Relaxed structures: InGa3Al4N8

One point defect at a time was put into InGa3Al4N8: Al-on-Ga antisite (site 2 of 3); In interstitial. The perfect cell has 32 atoms. Its lattice was held, and the atoms relaxed.

InGa3Al4N8 (P1), relaxed in r2SCAN (VASP):
32
Lattice="0 -6.3692 0 1.4253 3.1846 -5.3434 9.2943 -1.5923 5.3248" pbc="T T T"
Ga 1.216 -1.593 -4.444
Ga 1.216 1.591 -4.444
N 3.112 -1.592 -3.949
N 3.112 1.593 -3.949
Al 3.37 -3.184 -2.894
Al 3.37 0 -2.894
N 5.139 -3.184 -2.326
N 5.139 0 -2.326
N 2.305 -3.184 -1.299
N 2.305 0.001 -1.299
Ga 5.441 -3.185 -0.463
Ga 5.441 -0.001 -0.463
Al 2.666 -4.776 -0.278
Al 2.666 -1.592 -0.278
N 4.524 -4.777 0.131
N 7.387 -3.185 0.096
N 4.524 -1.593 0.131
N 7.387 0 0.096
Al 7.791 -4.777 1.099
Al 7.791 -1.592 1.099
N 9.621 -4.777 1.624
N 9.621 -1.593 1.624
In 4.761 -4.777 2.211
In 4.761 -1.592 2.211
N 6.831 -4.777 2.726
N 6.831 -1.592 2.726
Al 9.769 -4.776 3.536
Al 9.769 -1.592 3.536
Ga 7.11 -6.37 3.815
Ga 7.11 -3.185 3.815
N 9.008 -6.369 4.263
N 9.008 -3.184 4.263

InGa3Al4N8 (started in P1), relaxed in PBEsol (VASP) (doubtful: it relaxed to a cell whose proportions differ from the given one's by over 8%):
{"group": "Cm", "cell": {"a": 21.416, "b": 3.185, "c": 5.53, "beta": 104.91}, "sites": [["Al", "2a", 0.0004, 0, 0.666], ["Al", "2a", 0.1229, 0, 0.4534], ["Al", "2a", 0.3789, 0.5, 0.2168], ["Al", "2a", 0.379, 0, 0.7072], ["Ga", "2a", 0.1209, 0.5, 0.9583], ["Ga", "2a", 0.2516, 0.5, 0.4187], ["Ga", "2a", 0.4986, 0, 0.1653], ["In", "2a", 0.2503, 0, 0.9161], ["N", "2a", 0.0269, 0.5, 0.8558], ["N", "2a", 0.0307, 0, 0.3675], ["N", "2a", 0.1473, 0, 0.808], ["N", "2a", 0.1543, 0.5, 0.3276], ["N", "2a", 0.2868, 0, 0.5999], ["N", "2a", 0.2889, 0.5, 0.1445], ["N", "2a", 0.4042, 0, 0.0697], ["N", "2a", 0.4086, 0.5, 0.5752]]}

A neutral Al-on-Ga antisite (site 2 of 3) in InGa3Al4N8 (P1), 32-atom cell, relaxed in r2SCAN (VASP):
32
Lattice="0 -6.3692 0 1.4253 3.1846 -5.3434 9.2943 -1.5923 5.3248" pbc="T T T"
Ga 1.207 -1.593 -4.45
Ga 1.214 1.591 -4.443
N 3.106 -1.592 -3.953
N 3.111 1.592 -3.949
Al 3.364 -3.184 -2.895
Al 3.368 0 -2.896
N 5.134 -3.184 -2.328
N 5.143 -0.001 -2.328
N 2.298 -3.187 -1.298
N 2.301 0.003 -1.297
Ga 5.453 -3.185 -0.465
Ga 5.443 -0.001 -0.463
Al 2.669 -4.775 -0.275
Al 2.664 -1.593 -0.278
N 4.532 -4.775 0.135
N 7.423 -3.184 0.058
N 4.529 -1.596 0.133
N 7.385 0 0.095
Al 7.791 -4.776 1.1
Al 7.79 -1.593 1.101
N 9.621 -4.778 1.625
N 9.621 -1.592 1.626
In 4.771 -4.78 2.216
In 4.768 -1.589 2.215
N 6.843 -1.554 2.75
N 6.845 -4.814 2.75
Al 9.757 -4.783 3.538
Al 9.759 -1.585 3.539
Al 7.114 -6.369 3.809
Ga 7.11 -3.184 3.813
N 8.955 -6.369 4.253
N 9.007 -3.184 4.264

A neutral Al-on-Ga antisite (site 2 of 3) in InGa3Al4N8 (P1), 32-atom cell, relaxed in PBEsol (VASP) (doubtful: it relaxed to a cell whose proportions differ from the given one's by over 8%):
32
Lattice="0 -6.3699 0 1.4238 3.185 -5.344 9.2892 -1.5925 5.3267" pbc="T T T"
Ga 1.206 -1.592 -4.452
Ga 1.213 1.592 -4.445
N 3.1 -1.592 -3.954
N 3.105 1.592 -3.951
Al 3.36 -3.185 -2.896
Al 3.364 0 -2.896
N 5.137 -3.184 -2.324
N 5.144 -0.001 -2.325
N 2.297 -3.188 -1.295
N 2.3 0.003 -1.295
Ga 5.454 -3.185 -0.463
Ga 5.445 -0.001 -0.461
Al 2.669 -4.776 -0.273
Al 2.664 -1.594 -0.275
N 4.538 -4.775 0.136
N 7.411 -3.185 0.057
N 4.535 -1.595 0.134
N 7.378 0 0.089
Al 7.784 -4.776 1.098
Al 7.784 -1.594 1.098
N 9.62 -4.778 1.622
N 9.62 -1.592 1.622
In 4.769 -4.78 2.216
In 4.766 -1.59 2.215
N 6.839 -4.81 2.753
N 6.837 -1.56 2.752
Al 9.747 -4.784 3.54
Al 9.75 -1.586 3.54
Al 7.103 -6.37 3.811
Ga 7.103 -3.184 3.814
N 8.948 -6.37 4.26
N 8.995 -3.185 4.27

A neutral In interstitial in InGa3Al4N8 (P1), 32-atom cell, spin-polarized, relaxed in r2SCAN (VASP) (doubtful: the result may have an error that comes from the set-up or the analysis):
33
Lattice="0 -6.3692 0 1.4253 3.1846 -5.3434 9.2943 -1.5923 5.3248" pbc="T T T"
N 2.867 -1.577 -3.914
N 2.996 1.589 -3.899
Al 3.163 -3.148 -2.98
Al 3.217 -0.027 -2.974
N 4.935 -3.113 -2.503
N 4.987 -0.045 -2.487
Al 0.497 -0.028 -1.71
Al 0.544 -3.162 -1.609
N 2.301 -0.047 -1.267
N 2.346 -3.152 -1.196
Ga 4.535 -3.204 -0.682
Ga 4.636 0 -0.678
In 6.525 -4.638 -0.334
Al 2.251 -4.812 -0.226
Al 2.465 -1.569 -0.166
N 4.01 -4.827 0.206
N 4.318 -1.585 0.219
N 8.045 -3.248 0.416
N 7.806 0.059 0.372
Ga 10.302 -3.173 0.973
Ga 10.435 -0.014 0.976
Al 7.906 -1.583 1.245
Al 8.089 -4.82 1.534
N 9.689 -1.553 1.793
N 9.847 -4.812 1.899
In 4.805 -4.775 2.201
In 4.737 -1.571 2.265
N 6.915 -1.61 2.824
N 6.92 -4.801 2.98
Ga 7.283 -6.396 3.93
Ga 7.198 -3.191 3.953
N 9.196 -6.384 4.371
N 9.093 -3.177 4.377

A neutral In interstitial in InGa3Al4N8 (P1), 32-atom cell, spin-polarized, relaxed in PBEsol (VASP) (doubtful):
33
Lattice="0 -6.3699 0 1.4238 3.185 -5.344 9.2892 -1.5925 5.3267" pbc="T T T"
Ga 1.19 1.544 -4.352
N 2.87 -1.555 -3.881
N 3.019 1.544 -3.877
Al 3.102 -3.17 -2.987
Al 3.275 -0.038 -2.848
N 4.863 -3.188 -2.504
N 5.063 -0.064 -2.327
Al 0.54 -3.167 -1.61
N 2.231 -0.043 -1.255
N 2.346 -3.171 -1.152
Ga 4.377 -3.231 -0.678
In 6.568 -4.137 -0.495
Ga 5.166 -0.041 -0.459
Al 2.324 -4.876 -0.172
Al 2.495 -1.509 -0.152
N 4.127 -4.928 0.247
N 4.327 -1.577 0.196
N 7.473 0.02 0.247
N 8.208 -3.222 0.415
Ga 10.279 -3.146 0.978
Al 7.856 -1.574 1.228
Al 8.051 -4.88 1.423
N 9.633 -1.509 1.79
N 9.828 -4.847 1.873
In 4.696 -1.623 2.225
In 4.739 -4.849 2.269
N 6.867 -1.618 2.819
N 6.847 -4.794 2.852
Al 9.737 -1.619 3.619
Ga 7.354 -6.358 3.833
Ga 7.106 -3.207 3.916
N 9.186 -6.368 4.376
N 9.003 -3.199 4.377
